Crystal record: BaVI6O18 (P1)

The starting structure is that of BaTiI6O18 (R3), with Ti replaced by V.

Method
VASP relaxed the atoms and the lattice in PBE+U, with PBE PAW potentials (O, V_pv, I, Ba_sv_GW), a 520 eV cutoff, Gaussian smearing of 0.05 eV, U = 3.25 eV on V d and 3×3×3 k-points along the computed cell's own vectors. r2SCAN was run once at that geometry, with no U, from the same starting spins. The spins are collinear and spin–orbit coupling is left out, so no moment has an orbital part. An atom's moment is the part within a sphere round it, so the atoms' moments needn't add up to the cell's. In a test, such moments on V to Ni lay typically 0.2 to 0.4 μB from measured ordered moments.

Computing times, on virtual CPUs of a shared server
Method | k-points | Work | Runs | Total CPU time
PBE+U (VASP) | 3×3×3 | 1 cell of 26 atoms, relaxed | 14 | 6.2 h
r2SCAN (VASP) | 3×3×3 | 1 cell of 26 atoms, fixed geometry | 1 | 69 min
A total includes any relaxation, mostly from another method's geometry, and further runs for band edges, spin states, other properties or references, whose cells and meshes can differ.

The PBE+U formation energy is against the pure elements, each relaxed by the same method but with no U on V. It includes the fitted corrections of Wang et al. (2021) that the Materials Project uses: −0.687 eV for each O and −1.700 eV for each V. In a test on known compounds, such values lay typically 0.05 eV per atom from measured enthalpies, and over 0.18 in one case of ten. It doesn't show whether the crystal is stable against other compounds.

Structure
The crystal is triclinic (P1). Its 26-atom cell in fractional coordinates:
a, b, c = 7.556, 7.672, 7.66 Å; α, β, γ = 97.81°, 97.1°, 97.44°
O 0.8224 0.0511 0.8057
O 0.8078 0.8353 0.0426
O 0.0431 0.8078 0.824
O 0.1834 0.934 0.1855
O 0.1864 0.1709 0.9457
O 0.9464 0.1852 0.1894
O 0.5863 0.1778 0.5827
O 0.5842 0.5957 0.169
O 0.1777 0.5807 0.5946
O 0.4129 0.7995 0.4152
O 0.4163 0.4098 0.8077
O 0.7957 0.4136 0.4119
O 0.8757 0.4131 0.7882
O 0.7902 0.8767 0.4093
O 0.4136 0.7915 0.8738
O 0.1005 0.5843 0.2078
O 0.2034 0.1076 0.5911
O 0.5857 0.2007 0.1052
V 0.0113 0.0111 0.0082
I 0.8327 0.2017 0.6317
I 0.6298 0.8363 0.1999
I 0.1999 0.6347 0.8351
I 0.1667 0.7898 0.3644
I 0.3718 0.1677 0.7881
I 0.7918 0.3603 0.17
Ba 0.6645 0.666 0.6622

Spin moments in μB, in the same order of atoms:
PBE+U: 0.01 −0.02 −0.01 0.00 −0.04 −0.01 0.00 0.00 0.00 0.00 0.00 0.00 0.00 0.00 0.00 0.00 0.00 0.00 1.01 0.00 0.00 0.01 0.00 0.00 0.01 0.00
r2SCAN: 0.01 −0.02 −0.01 0.01 −0.05 −0.01 0.00 0.00 0.00 0.00 0.00 0.00 0.00 0.00 0.00 0.00 0.00 0.00 0.99 0.00 0.00 0.01 0.01 0.00 0.01 0.00

Results
Net spin moment of the 26-atom cell: PBE+U gives 1.00 μB, r2SCAN gives 0.99 μB
Formation energy: PBE+U gives −1.238 eV/atom
Volume: PBE+U gives 16.61 Å³ per atom

In PBE+U the state given has parallel spins, and a gap at the computed k-points. Its spins started with sizes of 3 μB on V. The crystal was relaxed from a start with parallel spins. No other order was tried, so the true one is left open. While the symmetry was kept, the lowest of these states had partly filled d levels and no gap. So it was relaxed again with no symmetry, which lets the d orbitals fill otherwise. That lowered it by 16 meV per atom, and gave the structure and values here. The orders weren't compared again. Any distortions of under 0.02 Å were then averaged out. The crystal started in the space group R3 and ended in P1. That change may belong to this one state at 0 K, and need not be seen in a sample.